Crystal record: HfSi2O6 (Cm)

HfSi2O6 was derived from HfTi2O6 (Cm; itself made from TiO2 by substitution) by replacing Ti by Si.

The geometry is from r2SCAN (our DFT code, 500 eV cutoff) under symmetry constraints. Single-point runs followed with the hybrid HSE06 (our DFT code). Values from PBEsol (our DFT code) follow a separate relaxation.

Computing times, on virtual CPUs of a shared AMD EPYC server
Method | k-points | One run
r2SCAN (our DFT code) | 8×5×8 | 84 s on 1 CPU
PBEsol (our DFT code) | 8×5×8 | 59 s on 1 CPU
r2SCAN+rVV10 (VASP) | 8×5×8 | not given
MVS (VASP) | 8×5×8 | not given
TPSSh (VASP) | 4×3×4 | not given
HSE06 (our DFT code) | 4×3×4 | 57 s on 1 CPU
One run is the wall time to compute the 9-atom cell from scratch, at fixed geometry with those k-points, plus any analysis of its bands, orbitals and charges, which differs between methods.

data_HfSi2O6
_symmetry_space_group_name_H-M 'Cm'
_symmetry_Int_Tables_number 8
_cell_length_a 13.77
_cell_length_b 2.866
_cell_length_c 4.443
_cell_angle_alpha 90
_cell_angle_beta 94.33
_cell_angle_gamma 90
loop_
_atom_site_label
_atom_site_fract_x
_atom_site_fract_y
_atom_site_fract_z
O1 0.4495 0 0.6622
O2 0.753 0 0.7875
O3 0.0936 0 0.8187
O4 0.9142 0 0.2148
O5 0.214 0 0.2095
O6 0.5677 0 0.3159
Si1 0.6535 0 0.0364
Si2 0.0108 0 0.4975
Hf1 0.3437 0 0.9575

Hf has 6 O at 2.01 to 2.18 Å; Si has 6 O at 1.76 to 1.88 Å.

At 0 K, r2SCAN finds no imaginary vibration at the zone centre.

Band gap (eV): r2SCAN gives 3.41, HSE06 gives 4.54, PBEsol gives 2.81
Formation energy (eV/atom): r2SCAN gives −2.928, PBEsol gives −2.809
Volume per atom (Å³): r2SCAN gives 9.71, PBEsol gives 9.75
Mean static permittivity: r2SCAN gives 13.6, PBEsol gives 14.1
Bulk modulus (GPa): PBEsol gives 191
Harmonic-mean electron mass (m_e): r2SCAN gives 1.006, PBEsol gives 0.895

In r2SCAN the gap is direct; the valence edge is mainly O p; the conduction edge is mainly Hf d.